Relaxed structures: CeAg2In

In CeAg2In, a fraction x of the Ce atoms was replaced by Y. Every composition used one cell of 16 atoms with 4 of these sites, and the atoms and the lattice relaxed.

YAg2In (Fm-3m), relaxed in PBEsol (GPAW):
{"group": "Fm-3m", "cell": {"a": 6.872}, "sites": [["Ag", "8c", 0.25, 0.25, 0.25], ["In", "4b", 0, 0, 0.5], ["Y", "4a", 0, 0, 0]]}
